Relaxed structures: In2GeSiO7

One point defect at a time was put into In2GeSiO7: O vacancy (site 5 of 5); In vacancy. The perfect cell has 33 atoms. Its lattice was held, and the atoms relaxed.

A neutral O vacancy (site 5 of 5) in In2GeSiO7 (Cm), 33-atom cell, relaxed in PBEsol (VASP):
32
Lattice="5.5761 0 4.7609 4.3239 4.3852 -4.728 -4.3239 4.3852 4.728" pbc="T T T"
Ge 5.589 4.385 -2.538
O 3.801 4.385 -2.365
Si 2.247 4.385 -1.95
O 1.941 3.022 -1.054
O 1.941 5.748 -1.054
In 3.27 1.694 0.023
In 0.025 2.661 0.019
In 0.025 6.109 0.019
In 3.27 7.077 0.023
O 4.692 2.939 0.968
O 4.692 5.831 0.968
O 1.385 1.448 1.06
O 1.385 7.323 1.06
O 0.229 4.385 1.433
O 6.94 4.385 1.386
Ge 4.413 4.385 1.942
O 2.684 4.385 2.179
Si 1.185 4.385 2.792
O -1.449 4.385 3.519
O 5.091 4.385 3.55
O 4.217 1.348 3.68
O 0.955 3.029 3.708
O 0.955 5.741 3.708
O 4.217 7.423 3.68
In 2.288 1.671 4.688
In 2.288 7.099 4.688
O 3.65 2.889 5.74
O 3.65 5.881 5.74
O -0.702 4.385 6.155
Ge 3.471 4.385 6.654
O 1.753 4.385 7.036
Si 0.228 4.385 7.507

A neutral In vacancy in In2GeSiO7 (Cm), 33-atom cell, spin-polarized, relaxed in PBEsol (VASP):
32
Lattice="5.5761 0 4.7609 4.3239 4.3852 -4.728 -4.3239 4.3852 4.728" pbc="T T T"
Ge 5.687 4.329 -2.769
O 3.817 4.196 -2.478
Si 2.291 4.362 -1.919
O 1.817 3.068 -1.065
O 5.997 4.381 -1.039
O 2.061 5.725 -1.033
In 0.025 6.087 0.046
In 3.34 7.208 -0.04
O 4.622 5.895 1.036
O 1.425 7.22 1.023
O 0.959 1.508 1.283
O 5.236 2.929 1.412
O 0.279 4.37 1.413
O 6.985 4.447 1.426
O 2.751 3.848 1.913
Ge 4.401 4.398 1.926
Si 1.362 4.301 2.647
O 1.488 5.727 3.392
O -1.743 4.406 3.58
O 4.894 4.527 3.603
O 4.209 1.399 3.701
O 0.968 3.132 3.751
O 4.357 7.495 3.761
In 5.539 2.754 4.677
In 2.408 7.044 4.676
In 2.254 1.736 4.753
O 3.614 2.952 5.754
O 3.701 5.923 5.863
O -1.028 4.35 6.335
O 1.532 4.444 6.707
Ge 3.304 4.419 6.694
Si 0.13 4.439 7.515
